Relaxed structures: La14YAl

One point defect at a time was put into La14YAl: Al-on-La antisite (site 1 of 5); La vacancy (site 2 of 5); La vacancy (site 4 of 5). The perfect cell has 32 atoms. Its lattice was held, and the atoms relaxed.

La14YAl (P4/mmm), relaxed in r2SCAN:
{"group": "P4/mmm", "cell": {"a": 7.356, "c": 10.339}, "sites": [["Al", "1d", 0.5, 0.5, 0.5], ["La", "1a", 0, 0, 0], ["La", "1c", 0.5, 0.5, 0], ["La", "2e", 0, 0.5, 0.5], ["La", "2f", 0, 0.5, 0], ["La", "8r", 0.2632, 0.2632, 0.2592], ["Y", "1b", 0, 0, 0.5]]}

La14YAl (P4/mmm), relaxed in PBEsol:
{"group": "P4/mmm", "cell": {"a": 7.165, "c": 10.042}, "sites": [["Al", "1d", 0.5, 0.5, 0.5], ["La", "1a", 0, 0, 0], ["La", "1c", 0.5, 0.5, 0], ["La", "2e", 0, 0.5, 0.5], ["La", "2f", 0, 0.5, 0], ["La", "8r", 0.2614, 0.2614, 0.257], ["Y", "1b", 0, 0, 0.5]]}

A neutral Al-on-La antisite (site 1 of 5) in La14YAl (P4/mmm), 32-atom cell, relaxed in r2SCAN:
{"group": "I4/mmm", "cell": {"a": 10.403, "c": 20.678}, "sites": [["Al", "2a", 0, 0, 0], ["Al", "4d", 0, 0.5, 0.25], ["La", "2b", 0, 0, 0.5], ["La", "4c", 0, 0.5, 0], ["La", "8f", 0.25, 0.25, 0.25], ["La", "8h", 0.2351, 0.2351, 0], ["La", "16n", 0, 0.2535, 0.1256], ["La", "16n", 0, 0.2621, 0.3696], ["Y", "4e", 0, 0, 0.254]]}

A neutral Al-on-La antisite (site 1 of 5) in La14YAl (P4/mmm), 32-atom cell, relaxed in PBEsol:
{"group": "I4/mmm", "cell": {"a": 10.133, "c": 20.084}, "sites": [["Al", "2a", 0, 0, 0], ["Al", "4d", 0, 0.5, 0.25], ["La", "2b", 0, 0, 0.5], ["La", "4c", 0, 0.5, 0], ["La", "8f", 0.25, 0.25, 0.25], ["La", "8h", 0.2377, 0.2377, 0], ["La", "16n", 0, 0.2519, 0.1256], ["La", "16n", 0, 0.2612, 0.3707], ["Y", "4e", 0, 0, 0.2532]]}

A neutral La vacancy (site 2 of 5) in La14YAl (P4/mmm), 32-atom cell, relaxed in r2SCAN:
{"group": "I4/mmm", "cell": {"a": 10.403, "c": 20.678}, "sites": [["Al", "4e", 0, 0, 0.2465], ["La", "2b", 0, 0, 0.5], ["La", "4c", 0, 0.5, 0], ["La", "8f", 0.25, 0.25, 0.25], ["La", "8h", 0.2402, 0.2402, 0], ["La", "16n", 0, 0.2381, 0.3706], ["La", "16n", 0, 0.2428, 0.1281], ["Y", "4d", 0, 0.5, 0.25]]}

A neutral La vacancy (site 2 of 5) in La14YAl (P4/mmm), 32-atom cell, relaxed in PBEsol:
{"group": "I4/mmm", "cell": {"a": 10.133, "c": 20.084}, "sites": [["Al", "4e", 0, 0, 0.2467], ["La", "2b", 0, 0, 0.5], ["La", "4c", 0, 0.5, 0], ["La", "8f", 0.25, 0.25, 0.25], ["La", "8h", 0.2433, 0.2433, 0], ["La", "16n", 0, 0.2393, 0.3711], ["La", "16n", 0, 0.2408, 0.1263], ["Y", "4d", 0, 0.5, 0.25]]}

A neutral La vacancy (site 4 of 5) in La14YAl (P4/mmm), 32-atom cell, relaxed in r2SCAN:
{"group": "Fmmm", "cell": {"a": 14.712, "b": 14.712, "c": 20.678}, "sites": [["Al", "8c", 0, 0.25, 0.25], ["La", "4b", 0, 0, 0.5], ["La", "8e", 0.25, 0.25, 0], ["La", "8f", 0.25, 0.25, 0.25], ["La", "8g", 0.2471, 0, 0.5], ["La", "8h", 0, 0.2411, 0], ["La", "8i", 0, 0, 0.2527], ["La", "32p", 0.1113, 0.1293, 0.1306], ["La", "32p", 0.1195, 0.1341, 0.3707], ["Y", "8d", 0.25, 0, 0.25]]}

A neutral La vacancy (site 4 of 5) in La14YAl (P4/mmm), 32-atom cell, relaxed in PBEsol:
{"group": "Fmmm", "cell": {"a": 14.331, "b": 14.331, "c": 20.084}, "sites": [["Al", "8c", 0, 0.25, 0.25], ["La", "4b", 0, 0, 0.5], ["La", "8e", 0.25, 0.25, 0], ["La", "8f", 0.25, 0.25, 0.25], ["La", "8g", 0.247, 0, 0], ["La", "8h", 0, 0.2434, 0], ["La", "8i", 0, 0, 0.2512], ["La", "32p", 0.114, 0.1288, 0.1285], ["La", "32p", 0.1201, 0.1322, 0.3712], ["Y", "8d", 0.25, 0, 0.25]]}
